Tetragonal Nb2Mn4GeSi from first principles

This crystal was derived from V2Mn4GeSi (P4/mmm) by rearranging the Si and V atoms into a pattern of space group P4/mmm, then replacing V by Nb.

The geometry is from PBEsol (420 eV cutoff) under symmetry constraints. Values from the hybrid HSE06, the machine-learned potential PET-OMat-S and r2SCAN follow a separate relaxation.

Computing times, on virtual CPUs of a shared AMD EPYC server
Method | k-points | One run
PBEsol | 9×9×7 | 59 s on 1 CPU
r2SCAN | 9×9×7 | 56 s on 1 CPU
HSE06 | 7×7×6 | 54 s on 8 CPUs
PET-OMat-S | n/a | under 1 s on 1 CPU
One run is the wall time to compute the 8-atom cell from scratch, at fixed geometry with those k-points, plus any analysis of its bands, orbitals and charges, which differs between methods.

The formation energy's elemental references include antiferromagnetic fcc Mn. HSE06 tends to make a metal's bands too wide and its moments too large, so a GGA is often nearer to measurement. The density of states is a broadened average over interpolated bands, and can be 20% or more from the value at the Fermi level itself. The spins were started parallel, and another order may lie lower.

The crystal is tetragonal (P4/mmm). Its primitive cell in fractional coordinates:
a, b, c = 4.252, 4.252, 5.612 Å; α, β, γ = 90°, 90°, 90°
Nb 0.5 0.5 0
Nb 0 0 0
Si 0.5 0.5 0.5
Mn 0 0.5 0.265
Mn 0 0.5 0.735
Mn 0.5 0 0.265
Mn 0.5 0 0.735
Ge 0 0 0.5

Property | PBEsol | HSE06 | PET-OMat-S | r2SCAN
Formation energy (eV/atom) | −0.242 | 0.575 | −0.206 | n/a
Spin moment per atom (μB) | 0.15 | 0.21 | n/a | 1.30
Volume per atom (Å³) | 12.68 | 12.82 | 13.24 | n/a
Bulk modulus (GPa) | 233 | n/a | 218 | n/a
Density of states at E_F (states/eV per atom) | 0.93 | 0.17 | n/a | 0.45
Shear modulus (GPa) | 98 | n/a | 83 | n/a
Debye temperature from elasticity (K) | 491 | n/a | 457 | n/a

It has no band gap in PBEsol, and the states at the Fermi level are mainly Mn d. It has none in HSE06 either.

At 0 K, PBEsol finds no imaginary vibration at the zone centre, though r2SCAN finds a vibration that is very soft or unstable.